Relaxed structures: WNbTe4

Biaxial strain was applied to a sheet of WNbTe4 in its plane. Positive strain is tensile. Only the atoms relaxed in the strained cells.

A sheet of WNbTe4, +1% biaxial strain in its plane, relaxed in PBEsol (VASP):
6
Lattice="6.1874 0 0 0 3.5681 0 0 0 16.737" pbc="T T F"
Te 4.145 0 6.465
Te 1.014 1.784 6.613
W 6.077 0 8.368
Nb 3.2 1.784 8.368
Te 1.014 1.784 10.124
Te 4.145 0 10.272

A sheet of WNbTe4, +2% biaxial strain in its plane, relaxed in PBEsol (VASP):
6
Lattice="6.2487 0 0 0 3.6034 0 0 0 16.737" pbc="T T F"
Te 4.186 0 6.484
Te 1.022 1.802 6.626
W 6.14 0 8.368
Nb 3.231 1.802 8.368
Te 1.022 1.802 10.111
Te 4.186 0 10.253

A sheet of WNbTe4, +4% biaxial strain in its plane, relaxed in PBEsol (VASP):
6
Lattice="6.3712 0 0 0 3.6741 0 0 0 16.737" pbc="T T F"
Te 4.271 0 6.528
Te 1.038 1.837 6.646
W 6.279 0 8.368
Nb 3.278 1.837 8.368
Te 1.038 1.837 10.091
Te 4.271 0 10.209
